Relaxed structures: Ga3Al3N4P2

In Ga3Al3N4P2, one P atom in 8 was replaced by C, Ge or Se. All runs used one cell of 48 atoms, in which the atoms and the lattice relaxed.

Ga3Al3N4P2 (P-4m2), relaxed in r2SCAN:
{"group": "P-4m2", "cell": {"a": 3.412, "c": 13.948}, "sites": [["Al", "1c", 0.5, 0.5, 0.5], ["Al", "2f", 0.5, 0.5, 0.1412], ["Ga", "1a", 0, 0, 0], ["Ga", "2e", 0, 0, 0.2844], ["N", "2g", 0, 0.5, 0.0748], ["N", "2g", 0, 0.5, 0.7928], ["P", "2g", 0, 0.5, 0.3921]]}

Ga3Al3N4P2 (P-4m2), relaxed in PBEsol:
{"group": "P-4m2", "cell": {"a": 3.413, "c": 13.921}, "sites": [["Al", "1c", 0.5, 0.5, 0.5], ["Al", "2f", 0.5, 0.5, 0.141], ["Ga", "1a", 0, 0, 0], ["Ga", "2e", 0, 0, 0.2838], ["N", "2g", 0, 0.5, 0.0746], ["N", "2g", 0, 0.5, 0.7931], ["P", "2g", 0, 0.5, 0.3916]]}

Ga3Al3N4P2 (P-4m2), relaxed in r2SCAN+D3(BJ)-ATM:
{"group": "P-4m2", "cell": {"a": 3.404, "c": 13.898}, "sites": [["Al", "1c", 0.5, 0.5, 0.5], ["Al", "2f", 0.5, 0.5, 0.1411], ["Ga", "1a", 0, 0, 0], ["Ga", "2e", 0, 0, 0.2842], ["N", "2g", 0, 0.5, 0.0748], ["N", "2g", 0, 0.5, 0.7929], ["P", "2g", 0, 0.5, 0.392]]}

C substituting for P in Ga3Al3N4P2 (P-4m2), 1 in 8, spin-polarized, relaxed in r2SCAN:
48
Lattice="0 6.7563 0 -6.6872 0 0 3.3436 3.3781 14.0392" pbc="T T T"
N -3.342 1.689 1.048
N -0.002 1.689 1.048
N -3.342 5.067 1.048
N -0.002 5.067 1.048
Al -5.015 1.689 1.991
Al -1.672 1.691 2.003
Al -5.015 5.068 1.991
Al -1.672 5.065 2.003
N -5.015 3.378 2.94
N -5.015 6.756 2.929
N -1.672 6.756 2.948
N -1.672 3.378 2.987
Ga -3.346 6.756 4.025
Ga 0.002 6.756 4.025
Ga -3.368 3.378 4.06
Ga 0.024 3.378 4.06
P -3.433 1.669 5.573
P 0.089 1.669 5.573
P -3.433 5.087 5.573
P 0.089 5.087 5.573
Al -1.672 5.079 7.004
Al -1.672 8.433 7.004
Al 1.672 5.322 7.308
Al 1.672 8.19 7.308
P -1.672 3.378 8.503
P 1.672 3.378 8.463
P -1.672 6.756 8.515
C 1.672 6.756 8.585
Ga -3.512 6.756 9.85
Ga 0.169 6.756 9.85
Ga -3.371 3.378 10.054
Ga 0.028 3.378 10.054
N -3.363 5.089 11.05
N 0.019 5.089 11.05
N -3.363 8.423 11.05
N 0.019 8.423 11.05
Al -1.672 5.097 11.974
Al 1.672 5.078 12.019
Al -1.672 8.415 11.974
Al 1.672 8.435 12.019
N -1.672 3.378 12.926
N 1.672 3.378 12.959
N -1.672 6.756 12.962
N 1.672 6.756 12.975
Ga -3.337 3.378 14.011
Ga -0.006 3.378 14.011
Ga -3.34 6.756 14.023
Ga -0.003 6.756 14.023

C substituting for P in Ga3Al3N4P2 (P-4m2), 1 in 8, spin-polarized, relaxed in PBEsol:
48
Lattice="0 6.7568 0 -6.684 0 0 3.342 3.3784 14.0258" pbc="T T T"
N -3.339 1.69 1.044
N -0.003 1.69 1.044
N -3.339 5.067 1.044
N -0.003 5.067 1.044
Al -5.013 1.689 1.988
Al -1.671 1.692 2.001
Al -5.013 5.068 1.988
Al -1.671 5.065 2.001
N -5.013 3.378 2.934
N -5.013 6.757 2.922
N -1.671 6.757 2.943
N -1.671 3.378 2.988
Ga -3.344 6.757 4.015
Ga 0.002 6.757 4.015
Ga -3.368 3.378 4.053
Ga 0.026 3.378 4.053
P -3.445 1.668 5.565
P 0.103 1.668 5.565
P -3.445 5.089 5.565
P 0.103 5.089 5.565
Al -1.671 5.081 6.987
Al -1.671 8.433 6.987
Al 1.671 5.333 7.312
Al 1.671 8.181 7.312
P 1.671 3.378 8.449
P -1.671 3.378 8.492
P -1.671 6.757 8.506
C 1.671 6.757 8.602
Ga -3.506 6.757 9.851
Ga 0.164 6.757 9.851
Ga -3.37 3.378 10.045
Ga 0.028 3.378 10.045
N -3.359 5.09 11.039
N 0.017 5.09 11.039
N -3.359 8.423 11.039
N 0.017 8.423 11.039
Al -1.671 5.096 11.964
Al 1.671 5.077 12.009
Al -1.671 8.418 11.964
Al 1.671 8.436 12.009
N -1.671 3.378 12.915
N 1.671 3.378 12.947
N -1.671 6.757 12.951
N 1.671 6.757 12.963
Ga -3.336 3.378 13.998
Ga -0.006 3.378 13.998
Ga -3.339 6.757 14.009
Ga -0.003 6.757 14.009

C substituting for P in Ga3Al3N4P2 (P-4m2), 1 in 8, spin-polarized, relaxed in r2SCAN+D3(BJ)-ATM:
48
Lattice="0 6.7403 0 -6.6723 0 0 3.3362 3.3701 13.9917" pbc="T T T"
N -3.334 1.685 1.044
N -0.002 1.685 1.044
N -3.334 5.055 1.044
N -0.002 5.055 1.044
Al -5.004 1.685 1.984
Al -1.668 1.687 1.996
Al -5.004 5.056 1.984
Al -1.668 5.053 1.996
N -5.004 3.37 2.928
N -5.004 6.74 2.918
N -1.668 6.74 2.937
N -1.668 3.37 2.977
Ga -3.36 3.37 4.045
Ga 0.024 3.37 4.045
Ga -3.338 6.74 4.01
Ga 0.002 6.74 4.01
P -3.427 1.665 5.553
P 0.091 1.665 5.553
P -3.427 5.075 5.553
P 0.091 5.075 5.553
Al -1.668 5.068 6.979
Al -1.668 8.413 6.979
Al 1.668 5.311 7.283
Al 1.668 8.169 7.283
P 1.668 3.37 8.432
P -1.668 3.37 8.475
P -1.668 6.74 8.488
C 1.668 6.74 8.559
Ga -3.504 6.74 9.819
Ga 0.168 6.74 9.819
Ga -3.364 3.37 10.021
Ga 0.028 3.37 10.021
N -3.355 5.078 11.014
N 0.019 5.078 11.014
N -3.355 8.403 11.014
N 0.019 8.403 11.014
Al -1.668 5.085 11.934
Al -1.668 8.395 11.934
Al 1.668 5.066 11.98
Al 1.668 8.415 11.98
N -1.668 3.37 12.882
N 1.668 3.37 12.916
N -1.668 6.74 12.918
N 1.668 6.74 12.932
Ga -3.33 3.37 13.964
Ga -0.006 3.37 13.964
Ga -3.333 6.74 13.975
Ga -0.004 6.74 13.975

Ge substituting for P in Ga3Al3N4P2 (P-4m2), 1 in 8, relaxed in r2SCAN:
48
Lattice="0 6.801 0 -6.7722 0 0 3.3861 3.4005 14.1722" pbc="T T T"
Ga -3.386 3.4 0.011
Ga 0 3.4 0.011
Ga -3.387 6.801 0.013
Ga 0 6.801 0.013
N -3.387 1.699 1.062
N 0.001 1.699 1.062
N -3.387 5.102 1.062
N 0.001 5.102 1.062
Al -5.079 1.699 2.005
Al -1.693 1.696 1.998
Al -5.079 5.102 2.005
Al -1.693 5.105 1.998
N -5.079 3.4 2.934
N -1.693 3.4 2.906
N -5.079 6.801 2.945
N -1.693 6.801 2.94
Ga -3.37 3.4 3.999
Ga -0.017 3.4 3.999
Ga -3.387 6.801 4.032
Ga 0.001 6.801 4.032
P -3.359 1.717 5.525
P -0.027 1.717 5.525
P -3.359 5.084 5.525
P -0.027 5.084 5.525
Al -5.079 1.763 6.989
Al -5.079 5.038 6.989
Al -1.693 1.701 7.088
Al -1.693 5.1 7.088
Ge 1.693 6.801 8.55
P -1.693 3.4 8.611
P 1.693 3.4 8.622
P -1.693 6.801 8.622
Ga -3.378 3.4 10.148
Ga -0.008 3.4 10.148
Ga -3.403 6.801 10.213
Ga 0.017 6.801 10.213
N -3.377 5.084 11.258
N -0.01 5.084 11.258
N -3.377 8.518 11.258
N -0.01 8.518 11.258
Al -1.693 5.091 12.2
Al 1.693 5.093 12.188
Al -1.693 8.511 12.2
Al 1.693 8.509 12.188
N -1.693 3.4 13.14
N 1.693 3.4 13.13
N -1.693 6.801 13.125
N 1.693 6.801 13.117

Ge substituting for P in Ga3Al3N4P2 (P-4m2), 1 in 8, relaxed in PBEsol:
48
Lattice="0 6.77 0 -6.7669 0 0 3.3835 3.385 14.2365" pbc="T T T"
Ga -3.383 3.385 0.012
Ga 0 3.385 0.012
Ga -3.384 6.77 0.015
Ga 0.001 6.77 0.015
N -3.385 1.692 1.067
N 0.002 1.692 1.067
N -3.385 5.078 1.067
N 0.002 5.078 1.067
Al -5.075 1.691 2.014
Al -1.692 1.687 2.005
Al -5.075 5.079 2.014
Al -1.692 5.082 2.005
N -1.692 3.385 2.919
N -5.075 3.385 2.953
N -5.075 6.77 2.964
N -1.692 6.77 2.955
Ga -3.366 3.385 4.007
Ga -0.018 3.385 4.007
Ga -3.383 6.77 4.041
Ga -0.001 6.77 4.041
P -3.343 1.71 5.545
P -0.04 1.71 5.545
P -3.343 5.06 5.545
P -0.04 5.06 5.545
Al -5.075 1.76 6.986
Al -5.075 5.01 6.986
Al -1.692 5.077 7.126
Al -1.692 8.463 7.126
Ge 1.692 6.77 8.598
P -1.692 3.385 8.66
P 1.692 3.385 8.658
P -1.692 6.77 8.67
Ga -3.374 3.385 10.202
Ga -0.01 3.385 10.202
Ga -3.393 6.77 10.274
Ga 0.01 6.77 10.274
N -3.375 5.059 11.309
N -0.008 5.059 11.309
N -3.375 8.481 11.309
N -0.008 8.481 11.309
Al 1.692 5.069 12.245
Al 1.692 8.471 12.245
Al -1.692 5.068 12.257
Al -1.692 8.472 12.257
N -1.692 3.385 13.204
N 1.692 3.385 13.196
N -1.692 6.77 13.187
N 1.692 6.77 13.18

Se substituting for P in Ga3Al3N4P2 (P-4m2), 1 in 8, relaxed in r2SCAN:
48
Lattice="0 6.8064 0 -6.8111 0 0 3.4055 3.4032 14.1069" pbc="T T T"
Ga -3.405 3.403 0.012
Ga -0.001 3.403 0.012
Ga -3.405 6.806 0.017
Ga -0.001 6.806 0.017
N -3.408 1.702 1.058
N 0.003 1.702 1.058
N -3.408 5.104 1.058
N 0.003 5.104 1.058
Al -5.108 1.704 2
Al -1.703 1.701 1.99
Al -5.108 5.102 2
Al -1.703 5.105 1.99
N -5.108 3.403 2.932
N -1.703 3.403 2.909
N -5.108 6.806 2.927
N -1.703 6.806 2.911
Ga -3.396 3.403 4.003
Ga -0.009 3.403 4.003
Ga -3.401 6.806 4
Ga -0.004 6.806 4
P -3.38 1.699 5.516
P -0.026 1.699 5.516
P -3.38 5.108 5.516
P -0.026 5.108 5.516
Al -5.108 1.812 6.943
Al -5.108 4.994 6.943
Al -1.703 1.714 7.056
Al -1.703 5.093 7.056
Se 1.703 6.806 8.522
P -1.703 3.403 8.591
P 1.703 3.403 8.577
P -1.703 6.806 8.57
Ga -3.414 3.403 10.1
Ga 0.008 3.403 10.1
Ga -3.313 6.806 10.182
Ga -0.092 6.806 10.182
N -3.408 5.103 11.187
N 0.003 5.103 11.187
N -3.408 8.509 11.187
N 0.003 8.509 11.187
Al -1.703 5.099 12.134
Al 1.703 5.098 12.128
Al -1.703 8.513 12.134
Al 1.703 8.515 12.128
N -1.703 3.403 13.06
N 1.703 3.403 13.068
N -1.703 6.806 13.06
N 1.703 6.806 13.056

Se substituting for P in Ga3Al3N4P2 (P-4m2), 1 in 8, relaxed in PBEsol:
48
Lattice="0 6.8047 0 -6.8086 0 0 3.4043 3.4023 14.0928" pbc="T T T"
Ga -3.404 3.402 0.011
Ga 0 3.402 0.011
Ga -3.404 6.805 0.017
Ga 0 6.805 0.017
N -3.407 1.702 1.054
N 0.003 1.702 1.054
N -3.407 5.103 1.054
N 0.003 5.103 1.054
Al -5.106 1.704 1.996
Al -1.702 1.701 1.987
Al -5.106 5.1 1.996
Al -1.702 5.103 1.987
N -5.106 3.402 2.928
N -1.702 3.402 2.903
N -5.106 6.805 2.92
N -1.702 6.805 2.907
Ga -3.395 3.402 3.991
Ga -0.01 3.402 3.991
Ga -3.402 6.805 3.987
Ga -0.003 6.805 3.987
P -3.374 1.698 5.505
P -0.03 1.698 5.505
P -3.374 5.107 5.505
P -0.03 5.107 5.505
Al -5.106 1.815 6.935
Al -5.106 4.989 6.935
Al -1.702 1.713 7.054
Al -1.702 5.092 7.054
Se 1.702 6.805 8.51
P -1.702 3.402 8.587
P 1.702 3.402 8.577
P -1.702 6.805 8.572
Ga -3.408 3.402 10.096
Ga 0.004 3.402 10.096
Ga -3.32 6.805 10.175
Ga -0.084 6.805 10.175
N -3.408 5.1 11.179
N 0.004 5.1 11.179
N -3.408 8.509 11.179
N 0.004 8.509 11.179
Al -1.702 5.097 12.123
Al 1.702 5.097 12.119
Al -1.702 8.512 12.123
Al 1.702 8.512 12.119
N -1.702 3.402 13.05
N -1.702 6.805 13.046
N 1.702 6.805 13.046
N 1.702 3.402 13.057

Se substituting for P in Ga3Al3N4P2 (P-4m2), 1 in 8, relaxed in r2SCAN+D3(BJ)-ATM:
48
Lattice="0 6.7896 0 -6.795 0 0 3.3975 3.3948 14.0584" pbc="T T T"
Ga -3.397 3.395 0.012
Ga -0.001 3.395 0.012
Ga -3.397 6.79 0.016
Ga -0.001 6.79 0.016
N -3.4 1.698 1.054
N 0.003 1.698 1.054
N -3.4 5.092 1.054
N 0.003 5.092 1.054
Al -5.096 1.7 1.992
Al -1.699 1.697 1.983
Al -5.096 5.089 1.992
Al -1.699 5.092 1.983
N -5.096 3.395 2.921
N -1.699 3.395 2.897
N -5.096 6.79 2.915
N -1.699 6.79 2.9
Ga -3.388 3.395 3.987
Ga -0.009 3.395 3.987
Ga -3.393 6.79 3.984
Ga -0.004 6.79 3.984
P -3.371 1.694 5.496
P -0.026 1.694 5.496
P -3.371 5.095 5.496
P -0.026 5.095 5.496
Al -5.096 1.809 6.92
Al -5.096 4.981 6.92
Al -1.699 1.71 7.032
Al -1.699 5.08 7.032
P -1.699 6.79 8.541
Se 1.699 6.79 8.493
P -1.699 3.395 8.563
P 1.699 3.395 8.551
Ga -3.405 3.395 10.068
Ga 0.008 3.395 10.068
Ga -3.306 6.79 10.147
Ga -0.092 6.79 10.147
N -3.4 5.091 11.15
N 0.003 5.091 11.15
N -3.4 8.489 11.15
N 0.003 8.489 11.15
Al -1.699 5.087 12.093
Al 1.699 5.085 12.086
Al -1.699 8.492 12.093
Al 1.699 8.494 12.086
N -1.699 3.395 13.015
N 1.699 3.395 13.024
N -1.699 6.79 13.016
N 1.699 6.79 13.011
